Relaxed structures: In4NAs3

Biaxial strain was applied to In4NAs3 in the (001) plane. Positive strain is tensile. Indices refer to the conventional cell of the ordered crystal (Pmm2). The atoms and the rest of the lattice relaxed, so that the only stress is the imposed one.

In4NAs3 (Pmm2), -0.75% biaxial strain in the (001) plane, relaxed in r2SCAN (VASP):
{"group": "Pmm2", "cell": {"a": 4.084, "b": 8.265, "c": 5.809}, "sites": [["As", "1d", 0.5, 0.5, 0.7479], ["As", "2g", 0, 0.2289, 0.2475], ["In", "1a", 0, 0, 0.9331], ["In", "1b", 0, 0.5, 0.0264], ["In", "2h", 0.5, 0.2163, 0.5256], ["N", "1c", 0.5, 0, 0.7462]]}

In4NAs3 (Pmm2), -0.75% biaxial strain in the (001) plane, relaxed in PBEsol (VASP):
{"group": "Pmm2", "cell": {"a": 4.062, "b": 8.236, "c": 5.801}, "sites": [["As", "1d", 0.5, 0.5, 0.7474], ["As", "2g", 0, 0.2279, 0.2471], ["In", "1a", 0, 0, 0.9308], ["In", "1b", 0, 0.5, 0.0282], ["In", "2h", 0.5, 0.2158, 0.5263], ["N", "1c", 0.5, 0, 0.7468]]}

In4NAs3 (Pmm2), +0.75% biaxial strain in the (001) plane, relaxed in r2SCAN (VASP):
{"group": "Pmm2", "cell": {"a": 4.146, "b": 8.389, "c": 5.705}, "sites": [["As", "1d", 0.5, 0.5, 0.7463], ["As", "2g", 0, 0.2301, 0.2478], ["In", "1a", 0, 0, 0.9336], ["In", "1b", 0, 0.5, 0.0248], ["In", "2h", 0.5, 0.2153, 0.5263], ["N", "1c", 0.5, 0, 0.747]]}

In4NAs3 (Pmm2), +0.75% biaxial strain in the (001) plane, relaxed in PBEsol (VASP):
{"group": "Pmm2", "cell": {"a": 4.123, "b": 8.361, "c": 5.692}, "sites": [["As", "1d", 0.5, 0.5, 0.7456], ["As", "2g", 0, 0.2294, 0.2474], ["In", "1a", 0, 0, 0.9316], ["In", "1b", 0, 0.5, 0.0261], ["In", "2h", 0.5, 0.2148, 0.527], ["N", "1c", 0.5, 0, 0.7478]]}

In4NAs3 (Pmm2), +1.5% biaxial strain in the (001) plane, relaxed in r2SCAN (VASP):
{"group": "Pmm2", "cell": {"a": 4.176, "b": 8.452, "c": 5.652}, "sites": [["As", "1d", 0.5, 0.5, 0.7455], ["As", "2g", 0, 0.2306, 0.248], ["In", "1a", 0, 0, 0.9338], ["In", "1b", 0, 0.5, 0.024], ["In", "2h", 0.5, 0.2148, 0.5266], ["N", "1c", 0.5, 0, 0.7474]]}

In4NAs3 (Pmm2), +1.5% biaxial strain in the (001) plane, relaxed in PBEsol (VASP):
{"group": "Pmm2", "cell": {"a": 4.154, "b": 8.423, "c": 5.637}, "sites": [["As", "1d", 0.5, 0.5, 0.7445], ["As", "2g", 0, 0.2301, 0.2476], ["In", "1a", 0, 0, 0.932], ["In", "1b", 0, 0.5, 0.0252], ["In", "2h", 0.5, 0.2143, 0.5274], ["N", "1c", 0.5, 0, 0.7483]]}

In4NAs3 (Pmm2), +1.5% biaxial strain in the (001) plane, other dimensions held, relaxed in r2SCAN (VASP):
{"group": "Pmm2", "cell": {"a": 4.176, "b": 8.452, "c": 5.758}, "sites": [["As", "1d", 0.5, 0.5, 0.7468], ["As", "2g", 0, 0.2306, 0.2481], ["In", "1a", 0, 0, 0.9352], ["In", "1b", 0, 0.5, 0.0237], ["In", "2h", 0.5, 0.2148, 0.526], ["N", "1c", 0.5, 0, 0.7459]]}

In4NAs3 (Pmm2), +1.5% biaxial strain in the (001) plane, other dimensions held, relaxed in PBEsol (VASP):
{"group": "Pmm2", "cell": {"a": 4.154, "b": 8.423, "c": 5.747}, "sites": [["As", "1d", 0.5, 0.5, 0.7461], ["As", "2g", 0, 0.23, 0.2478], ["In", "1a", 0, 0, 0.9333], ["In", "1b", 0, 0.5, 0.025], ["In", "2h", 0.5, 0.2143, 0.5267], ["N", "1c", 0.5, 0, 0.7467]]}
